Relaxed structures: GdLaO3

Films of GdLaO3 with (11-20) faces were cut to different thicknesses. Each has the bulk's composition, and bare surfaces. The in-plane lattice was held at the bulk's, and all atoms relaxed.

The (11-20) surface of GdLaO3 (P3m1), 3.8 Å film, spin-polarized, relaxed in PBEsol (VASP):
10
Lattice="5.9311 0 0 0 6.5999 0 0 0 14.9052" pbc="T T F"
O 3.796 3.335 6.303
La 1.51 3.299 6.524
O 2.212 5.533 6.597
O 5.835 0.959 6.938
Gd 4.44 5.573 6.865
Gd 4.44 2.273 8.04
O 5.835 4.259 7.967
O 2.212 2.233 8.308
La 1.51 6.599 8.381
O 3.796 0.036 8.602

The (11-20) surface of GdLaO3 (P3m1), 5.7 Å film, spin-polarized, relaxed in PBEsol (VASP):
15
Lattice="5.9311 0 0 0 6.5999 0 0 0 16.8103" pbc="T T F"
O 2.042 5.492 6.256
Gd 4.131 5.602 6.448
O 3.921 3.517 6.541
La 1.516 3.18 6.584
O 0.01 1.244 6.881
O 2.325 2.1 8.405
Gd 4.567 2.252 8.405
O 0.375 4.112 8.405
O 3.815 6.347 8.405
La 1.263 6.519 8.405
O 0.01 1.244 9.929
La 1.516 3.18 10.226
O 3.921 3.517 10.269
Gd 4.131 5.602 10.362
O 2.042 5.492 10.554

The (11-20) surface of GdLaO3 (P3m1), 7.6 Å film, spin-polarized, relaxed in PBEsol (VASP):
20
Lattice="5.9311 0 0 0 6.5999 0 0 0 18.7155" pbc="T T F"
La 1.567 3.38 6.438
O 3.852 3.382 6.384
O 2.238 5.534 6.481
Gd 4.436 5.57 6.798
O 5.727 0.885 6.87
O 0.06 4.367 8.141
O 2.118 2.219 8.226
Gd 4.413 2.214 8.162
La 1.413 6.577 8.382
O 3.831 6.571 8.604
O 3.831 3.272 10.111
La 1.413 3.277 10.334
O 2.118 5.519 10.489
O 0.06 1.067 10.575
Gd 4.413 5.514 10.554
O 5.727 4.185 11.846
Gd 4.436 2.27 11.918
O 2.238 2.234 12.235
La 1.567 0.08 12.278
O 3.852 0.082 12.332
